Crystal record: Pd2Pt3Te (C2/m)

Pd2Pt3Te was derived from Pd5Te (C2/m) by replacing 60% of the Pd by Pt in an ordered pattern.

The geometry is from PBEsol (our DFT code, 420 eV cutoff) under symmetry constraints. Values from the hybrid HSE06 (our DFT code), the machine-learned potential PET-OMat-S and r2SCAN (our DFT code) follow a separate relaxation.

Computing times, on virtual CPUs of a shared AMD EPYC server
Method | k-points | One run
PBEsol (our DFT code) | 11×11×8 | 95 s on 1 CPU
r2SCAN (our DFT code) | 11×11×8 | 75 s on 1 CPU
HSE06 (our DFT code) | 9×9×7 | 52 s on 8 CPUs
HSE06 (VASP) | 10×10×6 | not given
PET-OMat-S | n/a | under 1 s on 1 CPU
One run is the wall time to compute the 6-atom cell from scratch, at fixed geometry with those k-points, plus any analysis of its bands, orbitals and charges, which differs between methods. HSE06 (VASP) takes its exact exchange from every second k-point along each axis.

The cell's proportions changed by 74% as it relaxed. HSE06 tends to make a metal's bands too wide and its moments too large, so a GGA is often nearer to measurement. The density of states is a broadened average over interpolated bands, and can be 20% or more from the value at the Fermi level itself. A review of the runs doubts the density of states, as the average over energy may be far from the value at the Fermi level itself, and can even change the other way.

Property | PBEsol | HSE06 | PET-OMat-S | r2SCAN
Formation energy (eV/atom) | −0.101 | −0.211 | −0.099 | −0.088
Volume per atom (Å³) | 16.03 | 16.15 | 16.72 | 16.41
Bulk modulus (GPa) | 205 | 195 | 172 | 184
Density of states within 0.4 eV of E_F (states/eV per atom) | 0.72 | 0.54 | n/a | 0.69
Shear modulus (GPa) | 31 | 35 | 30 | 32
Debye temperature from elasticity (K) | 187 | 199 | 185 | 189

It has no band gap in PBEsol, and the states at the Fermi level are mainly Pt d and Pd d. It has none in HSE06 either.

At 0 K, PBEsol finds it unstable, with imaginary vibration at the zone centre (down to 28i cm⁻¹).

The crystal is monoclinic (C2/m). Its primitive cell in extended XYZ format, in Å:
6
Lattice="5.0728 -2.3677 -0.3848 5.0728 2.3677 -0.3848 -3.6108 0 4.2766" pbc="T T T"
Pt 0 0 0
Pt 0.919 0 2.631
Pt 5.615 0 0.876
Pd 2.753 0 0.502
Pd 3.782 0 3.005
Te -1.805 0 2.138